Relaxed structures: La2Pd2SiAs

Films of La2Pd2SiAs with (11-20) faces were cut to different thicknesses. Each has the bulk's composition, and bare surfaces. The in-plane lattice was held at the bulk's, and all atoms relaxed.

La2Pd2SiAs (P-6m2), relaxed in PBEsol:
{"group": "P-6m2", "cell": {"a": 4.289, "c": 8.198}, "sites": [["As", "1c", "1/3", "2/3", 0], ["La", "2i", "2/3", "1/3", 0.2495], ["Pd", "1a", 0, 0, 0], ["Pd", "1d", "1/3", "2/3", 0.5], ["Si", "1b", 0, 0, 0.5]]}

The (11-20) surface of La2Pd2SiAs (P-6m2), 4.3 Å film, relaxed in r2SCAN:
12
Lattice="8.3553 0 0 0 7.4918 0 0 0 15.1452" pbc="T T F"
As 0 6.089 6.352
Pd 0 1.154 6.563
Si 4.178 1.379 6.618
Pd 4.178 6.455 6.593
La 1.991 3.699 6.763
La 6.364 3.699 6.763
La 1.991 7.445 8.382
La 6.364 7.445 8.382
Si 4.178 5.125 8.527
Pd 4.178 2.71 8.552
Pd 0 4.899 8.582
As 0 2.343 8.794

The (11-20) surface of La2Pd2SiAs (P-6m2), 4.3 Å film, relaxed in PBEsol:
12
Lattice="8.198 0 0 0 7.4289 0 0 0 15.1452" pbc="T T F"
As 0 6.067 6.345
Pd 0 1.167 6.585
Si 4.099 1.346 6.559
Pd 4.099 6.368 6.629
La 1.962 3.67 6.759
La 6.236 3.67 6.759
La 1.962 7.384 8.386
La 6.236 7.384 8.386
Pd 4.099 2.653 8.516
Pd 0 4.881 8.561
Si 4.099 5.06 8.586
As 0 2.353 8.801

The (11-20) surface of La2Pd2SiAs (P-6m2), 6.4 Å film, relaxed in r2SCAN:
18
Lattice="8.3553 0 0 0 7.4918 0 0 0 17.2904" pbc="T T F"
As 0 6.068 6.293
Si 4.178 1.341 6.577
La 2.047 3.798 6.604
La 6.309 3.798 6.604
Pd 0 1.079 6.714
Pd 4.178 6.4 6.785
Pd 4.178 2.468 8.645
As 0 2.618 8.645
Si 4.178 4.886 8.645
Pd 0 5.106 8.645
La 2.015 7.437 8.645
La 6.341 7.437 8.645
Pd 4.178 6.4 10.506
Pd 0 1.079 10.576
Si 4.178 1.341 10.713
La 2.047 3.798 10.686
La 6.309 3.798 10.686
As 0 6.068 10.997

The (11-20) surface of La2Pd2SiAs (P-6m2), 6.4 Å film, relaxed in PBEsol:
18
Lattice="8.198 0 0 0 7.4289 0 0 0 17.2904" pbc="T T F"
As 0 6.043 6.316
Si 4.099 1.323 6.544
La 2.015 3.758 6.616
La 6.183 3.758 6.616
Pd 0 1.089 6.72
Pd 4.099 6.338 6.787
Pd 4.099 2.417 8.645
As 0 2.605 8.645
Si 4.099 4.828 8.645
Pd 0 5.073 8.645
La 1.993 7.374 8.645
La 6.205 7.374 8.645
Pd 4.099 6.338 10.503
Pd 0 1.089 10.57
Si 4.099 1.323 10.746
La 2.015 3.758 10.674
La 6.183 3.758 10.674
As 0 6.043 10.975

The (11-20) surface of La2Pd2SiAs (P-6m2), 8.6 Å film, relaxed in r2SCAN:
24
Lattice="8.3553 0 0 0 7.4918 0 0 0 19.4355" pbc="T T F"
As 0 6.034 6.307
Si 4.178 1.389 6.504
Pd 0 1.058 6.605
La 2.073 3.774 6.65
La 6.282 3.774 6.65
Pd 4.178 6.437 6.754
La 2.031 7.463 8.52
La 6.324 7.463 8.52
As 0 2.547 8.584
Pd 4.178 2.487 8.672
Si 4.178 4.956 8.68
Pd 0 5.06 8.683
Si 4.178 1.21 10.756
Pd 0 1.314 10.752
Pd 4.178 6.233 10.764
La 2.031 3.717 10.916
La 6.324 3.717 10.916
As 0 6.293 10.851
Pd 4.178 2.691 12.681
La 2.073 0.028 12.786
La 6.282 0.028 12.786
Pd 0 4.804 12.831
Si 4.178 5.135 12.932
As 0 2.288 13.128

The (11-20) surface of La2Pd2SiAs (P-6m2), 8.6 Å film, relaxed in PBEsol:
24
Lattice="8.198 0 0 0 7.4289 0 0 0 19.4355" pbc="T T F"
As 0 6.016 6.323
Si 4.099 1.355 6.495
Pd 0 1.072 6.634
La 2.035 3.74 6.674
La 6.163 3.74 6.674
Pd 4.099 6.364 6.768
La 2.002 7.402 8.542
La 6.196 7.402 8.542
As 0 2.527 8.616
Pd 4.099 2.456 8.661
Si 4.099 4.912 8.696
Pd 0 5.014 8.667
Si 4.099 1.198 10.74
Pd 0 1.3 10.769
As 0 6.242 10.82
Pd 4.099 6.17 10.775
La 2.002 3.688 10.894
La 6.196 3.688 10.894
Pd 4.099 2.65 12.667
La 2.035 0.026 12.762
La 6.163 0.026 12.762
Pd 0 4.787 12.801
Si 4.099 5.07 12.941
As 0 2.301 13.113

The (11-20) surface of La2Pd2SiAs (P-6m2), 10.7 Å film, relaxed in r2SCAN:
30
Lattice="8.3553 0 0 0 7.4918 0 0 0 21.5807" pbc="T T F"
As 0 6.03 6.266
Pd 0 1.04 6.615
Si 4.178 1.392 6.556
La 2.058 3.763 6.617
La 6.297 3.763 6.617
Pd 4.178 6.441 6.744
As 0 2.53 8.589
Pd 0 5.04 8.619
La 2.031 7.459 8.561
La 6.324 7.459 8.561
Pd 4.178 2.51 8.692
Si 4.178 4.97 8.657
Si 4.178 1.241 10.79
Pd 0 1.3 10.79
La 2.056 3.763 10.79
La 6.299 3.763 10.79
Pd 4.178 6.235 10.79
As 0 6.264 10.79
Pd 4.178 2.51 12.889
Si 4.178 4.97 12.924
As 0 2.53 12.992
Pd 0 5.04 12.962
La 2.031 7.459 13.02
La 6.324 7.459 13.02
Pd 4.178 6.441 14.837
Pd 0 1.04 14.965
Si 4.178 1.392 15.025
La 2.058 3.763 14.964
La 6.297 3.763 14.964
As 0 6.03 15.314

The (11-20) surface of La2Pd2SiAs (P-6m2), 10.7 Å film, relaxed in PBEsol:
30
Lattice="8.198 0 0 0 7.4289 0 0 0 21.5807" pbc="T T F"
As 0 6.015 6.303
Si 4.099 1.348 6.547
Pd 0 1.059 6.65
La 2.018 3.731 6.653
La 6.18 3.731 6.653
Pd 4.099 6.361 6.764
As 0 2.516 8.623
Pd 0 5.003 8.627
La 2.002 7.398 8.593
La 6.196 7.398 8.593
Pd 4.099 2.476 8.675
Si 4.099 4.92 8.684
Si 4.099 1.243 10.79
Pd 0 1.277 10.79
La 2.024 3.73 10.79
La 6.174 3.73 10.79
As 0 6.208 10.79
Pd 4.099 6.192 10.79
Pd 4.099 2.476 12.905
Si 4.099 4.92 12.897
As 0 2.516 12.957
Pd 0 5.003 12.954
La 2.002 7.398 12.988
La 6.196 7.398 12.988
Pd 4.099 6.361 14.817
Pd 0 1.059 14.931
La 2.018 3.731 14.927
La 6.18 3.731 14.927
Si 4.099 1.348 15.033
As 0 6.015 15.278
